Relaxed structures: Mg3Sc3Rh2

In Mg3Sc3Rh2, every Rh atom was replaced by Cu, Pt or Au. Each began in the structure of Mg3Sc3Rh2, and the atoms and the lattice relaxed within its symmetry.

Mg3Sc3Rh2 (P-62m), relaxed in PBEsol (our DFT code):
{"group": "P-62m", "cell": {"a": 7.488, "c": 3.182}, "sites": [["Mg", "3g", 0, 0.7677, 0.5], ["Rh", "2d", "1/3", "2/3", 0.5], ["Sc", "3f", 0, 0.4263, 0]]}

Mg3Sc3Rh2 (P-62m), relaxed in optB88-vdW (VASP):
{"group": "P-62m", "cell": {"a": 7.52, "c": 3.222}, "sites": [["Mg", "3g", 0, 0.768, 0.5], ["Rh", "2d", "1/3", "2/3", 0.5], ["Sc", "3f", 0, 0.4252, 0]]}

Mg3Sc3Rh2 (P-62m), relaxed in MS-PBEl (VASP):
{"group": "P-62m", "cell": {"a": 7.593, "c": 3.233}, "sites": [["Mg", "3g", 0, 0.7677, 0.5], ["Rh", "2d", "1/3", "2/3", 0.5], ["Sc", "3f", 0, 0.4263, 0]]}

Mg3Sc3Rh2 (P-62m), relaxed in r2SCAN+rVV10 (VASP):
{"group": "P-62m", "cell": {"a": 7.538, "c": 3.195}, "sites": [["Mg", "3g", 0, 0.7692, 0.5], ["Rh", "2d", "1/3", "2/3", 0.5], ["Sc", "3f", 0, 0.4266, 0]]}

Mg3Sc3Rh2 (P-62m), relaxed in LDA (SIESTA):
{"group": "P-62m", "cell": {"a": 7.391, "c": 3.172}, "sites": [["Mg", "3g", 0, 0.767, 0.5], ["Rh", "2d", "1/3", "2/3", 0.5], ["Sc", "3f", 0, 0.4261, 0]]}

Mg3Sc3Cu2 (P-62m), relaxed in PBEsol (our DFT code):
{"group": "P-62m", "cell": {"a": 7.39, "c": 3.317}, "sites": [["Cu", "2d", "1/3", "2/3", 0.5], ["Mg", "3g", 0, 0.7667, 0.5], ["Sc", "3f", 0, 0.4256, 0]]}

Mg3Sc3Cu2 (P-62m), relaxed in optB88-vdW (VASP):
{"group": "P-62m", "cell": {"a": 7.431, "c": 3.349}, "sites": [["Cu", "2d", "1/3", "2/3", 0.5], ["Mg", "3g", 0, 0.7673, 0.5], ["Sc", "3f", 0, 0.4244, 0]]}

Mg3Sc3Cu2 (P-62m), relaxed in MS-PBEl (VASP):
{"group": "P-62m", "cell": {"a": 7.474, "c": 3.401}, "sites": [["Cu", "2d", "1/3", "2/3", 0.5], ["Mg", "3g", 0, 0.7666, 0.5], ["Sc", "3f", 0, 0.4234, 0]]}

Mg3Sc3Cu2 (P-62m), relaxed in r2SCAN+rVV10 (VASP):
{"group": "P-62m", "cell": {"a": 7.425, "c": 3.35}, "sites": [["Cu", "2d", "1/3", "2/3", 0.5], ["Mg", "3g", 0, 0.7672, 0.5], ["Sc", "3f", 0, 0.4249, 0]]}

Mg3Sc3Cu2 (P-62m), relaxed in HSE06 (our DFT code):
{"group": "P-62m", "cell": {"a": 7.424, "c": 3.436}, "sites": [["Cu", "2d", "1/3", "2/3", 0.5], ["Mg", "3g", 0, 0.7657, 0.5], ["Sc", "3f", 0, 0.4227, 0]]}

Mg3Sc3Pt2 (P-62m), relaxed in PBEsol (our DFT code):
{"group": "P-62m", "cell": {"a": 7.44, "c": 3.333}, "sites": [["Mg", "3g", 0, 0.7666, 0.5], ["Pt", "2d", "1/3", "2/3", 0.5], ["Sc", "3f", 0, 0.4281, 0]]}

Mg3Sc3Pt2 (P-62m), relaxed in optB88-vdW (VASP):
{"group": "P-62m", "cell": {"a": 7.448, "c": 3.405}, "sites": [["Mg", "3g", 0, 0.7665, 0.5], ["Pt", "2d", "1/3", "2/3", 0.5], ["Sc", "3f", 0, 0.4268, 0]]}

Mg3Sc3Pt2 (P-62m), relaxed in MS-PBEl (VASP):
{"group": "P-62m", "cell": {"a": 7.487, "c": 3.42}, "sites": [["Mg", "3g", 0, 0.7658, 0.5], ["Pt", "2d", "1/3", "2/3", 0.5], ["Sc", "3f", 0, 0.4284, 0]]}

Mg3Sc3Pt2 (P-62m), relaxed in r2SCAN+rVV10 (VASP):
{"group": "P-62m", "cell": {"a": 7.458, "c": 3.375}, "sites": [["Mg", "3g", 0, 0.767, 0.5], ["Pt", "2d", "1/3", "2/3", 0.5], ["Sc", "3f", 0, 0.4279, 0]]}

Mg3Sc3Pt2 (P-62m), relaxed in HSE06 (our DFT code):
{"group": "P-62m", "cell": {"a": 7.525, "c": 3.342}, "sites": [["Mg", "3g", 0, 0.7674, 0.5], ["Pt", "2d", "1/3", "2/3", 0.5], ["Sc", "3f", 0, 0.4295, 0]]}

Mg3Sc3Pt2 (P-62m), relaxed in LDA (SIESTA):
{"group": "P-62m", "cell": {"a": 7.356, "c": 3.303}, "sites": [["Mg", "3g", 0, 0.7662, 0.5], ["Pt", "2d", "1/3", "2/3", 0.5], ["Sc", "3f", 0, 0.4278, 0]]}

Mg3Sc3Au2 (P-62m), relaxed in PBEsol (our DFT code):
{"group": "P-62m", "cell": {"a": 7.545, "c": 3.404}, "sites": [["Au", "2d", "1/3", "2/3", 0.5], ["Mg", "3g", 0, 0.7678, 0.5], ["Sc", "3f", 0, 0.4242, 0]]}

Mg3Sc3Au2 (P-62m), relaxed in optB88-vdW (VASP):
{"group": "P-62m", "cell": {"a": 7.578, "c": 3.449}, "sites": [["Au", "2d", "1/3", "2/3", 0.5], ["Mg", "3g", 0, 0.7684, 0.5], ["Sc", "3f", 0, 0.4227, 0]]}

Mg3Sc3Au2 (P-62m), relaxed in MS-PBEl (VASP):
{"group": "P-62m", "cell": {"a": 7.616, "c": 3.47}, "sites": [["Au", "2d", "1/3", "2/3", 0.5], ["Mg", "3g", 0, 0.7675, 0.5], ["Sc", "3f", 0, 0.4238, 0]]}

Mg3Sc3Au2 (P-62m), relaxed in r2SCAN+rVV10 (VASP):
{"group": "P-62m", "cell": {"a": 7.576, "c": 3.427}, "sites": [["Au", "2d", "1/3", "2/3", 0.5], ["Mg", "3g", 0, 0.7685, 0.5], ["Sc", "3f", 0, 0.4238, 0]]}

Mg3Sc3Au2 (P-62m), relaxed in HSE06 (our DFT code):
{"group": "P-62m", "cell": {"a": 7.583, "c": 3.474}, "sites": [["Au", "2d", "1/3", "2/3", 0.5], ["Mg", "3g", 0, 0.7676, 0.5], ["Sc", "3f", 0, 0.4246, 0]]}

Mg3Sc3Au2 (P-62m), held on the lattice of Mg3Sc3Rh2, relaxed in r2SCAN (our DFT code):
{"group": "P-62m", "cell": {"a": 7.552, "c": 3.203}, "sites": [["Au", "2d", "1/3", "2/3", 0.5], ["Mg", "3g", 0, 0.7727, 0.5], ["Sc", "3f", 0, 0.4212, 0]]}

Mg3Sc3Au2 (P-62m), held on the lattice of Mg3Sc3Rh2, relaxed in PBEsol (our DFT code):
{"group": "P-62m", "cell": {"a": 7.488, "c": 3.182}, "sites": [["Au", "2d", "1/3", "2/3", 0.5], ["Mg", "3g", 0, 0.7716, 0.5], ["Sc", "3f", 0, 0.4207, 0]]}

Mg3Sc3Au2 (P-62m), held on the lattice of Mg3Sc3Rh2, relaxed in optB88-vdW (VASP):
{"group": "P-62m", "cell": {"a": 7.52, "c": 3.222}, "sites": [["Au", "2d", "1/3", "2/3", 0.5], ["Mg", "3g", 0, 0.7718, 0.5], ["Sc", "3f", 0, 0.4188, 0]]}

Mg3Sc3Au2 (P-62m), held on the lattice of Mg3Sc3Rh2, relaxed in MS-PBEl (VASP):
{"group": "P-62m", "cell": {"a": 7.592, "c": 3.234}, "sites": [["Au", "2d", "1/3", "2/3", 0.5], ["Mg", "3g", 0, 0.7715, 0.5], ["Sc", "3f", 0, 0.4207, 0]]}

Mg3Sc3Au2 (P-62m), held on the lattice of Mg3Sc3Rh2, relaxed in r2SCAN+rVV10 (VASP):
{"group": "P-62m", "cell": {"a": 7.538, "c": 3.196}, "sites": [["Au", "2d", "1/3", "2/3", 0.5], ["Mg", "3g", 0, 0.7727, 0.5], ["Sc", "3f", 0, 0.4207, 0]]}

Mg3Sc3Au2 (P-62m), held on the lattice of Mg3Sc3Rh2, relaxed in HSE06 (our DFT code):
{"group": "P-62m", "cell": {"a": 7.554, "c": 3.204}, "sites": [["Au", "2d", "1/3", "2/3", 0.5], ["Mg", "3g", 0, 0.7723, 0.5], ["Sc", "3f", 0, 0.4207, 0]]}
